GaBO2Te (Cc)

The starting structure is that of Ga2S2Te (I4_1md), with half of the Ga replaced by B and S replaced by O in one ordered arrangement.

We optimised the atoms and lattice with plane-wave PBEsol in VASP, keeping the symmetry. We then ran the hybrid HSE06@PBE (GPAW) and rSCAN (VASP) on the result.

Computing times, on virtual CPUs of a shared server
Method | k-points | One run
PBEsol (VASP) | 6×6×7 | not given
rSCAN (VASP) | 6×6×7 | not given
HSE06@PBE (GPAW) | 3×3×4 | 4.1 min on 2 CPUs
One run is the wall time to compute the 10-atom cell from scratch, at fixed geometry with those k-points, plus any analysis of its bands, orbitals and charges, which differs between methods.

A machine-learned potential finds that this structure, once disturbed, distorts and gains at least 378 meV per atom. The HSE06@PBE k-mesh misses a band edge, which was reached by a step of 0.52 eV along the PBEsol bands. Spin-orbit coupling is left out of the properties listed below, though the crystal holds Te.

data_GaBO2Te
_symmetry_space_group_name_H-M 'Cc'
_symmetry_Int_Tables_number 9
_cell_length_a 7.587
_cell_length_b 9.304
_cell_length_c 5.183
_cell_angle_alpha 90
_cell_angle_beta 125.6
_cell_angle_gamma 90
loop_
_atom_site_label
_atom_site_fract_x
_atom_site_fract_y
_atom_site_fract_z
B1 0.4536 0.5324 0.0552
O1 0.0697 0.0144 0.4135
O2 0.4224 0.6888 0.0176
Ga1 0.1576 0.2352 0.4591
Te1 0.1133 0.5995 0.3047

Ga has 3 O at 1.96 to 2.13 and 1 Te at 2.53 Å; B has 3 O at 1.47 to 1.53 and 1 Te at 2.44 Å.

Property | Method and value
Band gap (eV) | PBEsol gives 0.98, HSE06@PBE gives 1.62, rSCAN gives 1.26
Formation energy (eV/atom) | PBEsol gives −1.202
Volume per atom (Å³) | PBEsol gives 14.88
Harmonic-mean electron mass (m_e) | PBEsol gives 0.232
Harmonic-mean hole mass (m_e) | PBEsol gives 0.41

In PBEsol the gap is indirect. The machine-learned potential MACE-MPA-0 has no result, as its cell changes shape by over a third as it relaxes.